Relaxed structures: TiSn3S7Se

In a sheet of TiSn3S7Se, every Ti atom was replaced by Zr, Hf or W. Each began in the structure of TiSn3S7Se, and the atoms and the in-plane lattice relaxed within its symmetry.

A sheet of TiSn3S7Se, relaxed in r2SCAN+SOC:
12
Lattice="7.2993 0 0 -3.6496 6.329 0 0 0 16.0599" pbc="T T F"
S 0 2.097 6.529
S 3.65 2.106 6.527
S -1.873 5.282 6.537
S 1.873 5.282 6.537
Ti 0 0.039 7.734
Sn 3.65 0.016 8.011
Sn 1.848 3.144 8.041
Sn 5.451 3.144 8.041
S 1.725 0.987 9.371
S 5.574 0.987 9.371
S 0 4.219 9.433
Se 3.65 4.343 9.557

A sheet of ZrSn3S7Se, relaxed in PBE:
12
Lattice="7.4515 0 0 -3.7258 6.4584 0 0 0 16.0878" pbc="T T F"
S 0 2.237 6.482
S 3.726 2.15 6.543
S -1.831 5.34 6.487
S 1.831 5.34 6.487
Zr 0 0.043 7.691
Sn 3.726 0.012 8.018
Sn 1.886 3.211 8.057
Sn 5.565 3.211 8.057
S 1.8 1.024 9.412
S 5.651 1.024 9.412
S 0 4.307 9.454
Se 3.726 4.393 9.606

A sheet of HfSn3S7Se, relaxed in PBE:
12
Lattice="7.4304 0 0 -3.7152 6.4439 0 0 0 16.0848" pbc="T T F"
S 3.715 2.144 6.522
S 0 2.195 6.483
S -1.864 5.347 6.488
S 1.864 5.347 6.488
Hf 0 0.057 7.804
Sn 1.876 3.212 8.024
Sn 5.554 3.212 8.024
Sn 0 6.44 7.975
S 1.812 1.026 9.415
S 5.618 1.026 9.415
S 0 4.297 9.437
Se 3.715 4.36 9.611

A sheet of WSn3S7Se, relaxed in PBE:
12
Lattice="7.4501 0 0 -3.725 6.4859 0 0 0 16.0701" pbc="T T F"
S 0 2.068 6.536
S 3.725 2.193 6.499
S -1.981 5.452 6.554
S 1.981 5.452 6.554
W 0 0.043 7.641
Sn 3.725 0.031 8.02
Sn 1.906 3.206 8.083
Sn 5.544 3.206 8.083
S 1.666 0.956 9.321
S 5.784 0.956 9.321
S 0 4.3 9.462
Se 3.725 4.566 9.528

A sheet of WSn3S7Se, relaxed in r2SCAN+SOC:
12
Lattice="7.381 0 0 -3.6905 6.4152 0 0 0 16.0701" pbc="T T F"
S 3.69 2.157 6.51
S 0 2.054 6.551
S -1.946 5.389 6.567
S 1.946 5.389 6.567
W 0 0.033 7.676
Sn 3.69 0.03 8.021
Sn 1.88 3.177 8.059
Sn 5.501 3.177 8.059
S 1.677 0.966 9.32
S 5.704 0.966 9.32
S 0 4.262 9.438
Se 3.69 4.476 9.514

A sheet of HfSn3S7Se, held on the lattice of TiSn3S7Se, relaxed in PBE:
12
Lattice="7.3521 0 0 -3.6761 6.3772 0 0 0 16.0599" pbc="T T F"
S 3.676 2.123 6.509
S 0 2.17 6.467
S -1.842 5.292 6.471
S 1.842 5.292 6.471
Hf 0 0.052 7.811
Sn 1.855 3.179 8.022
Sn 5.497 3.179 8.022
Sn 0 6.374 7.977
S 1.793 1.017 9.432
S 5.559 1.017 9.432
S 0 4.251 9.451
Se 3.676 4.316 9.626
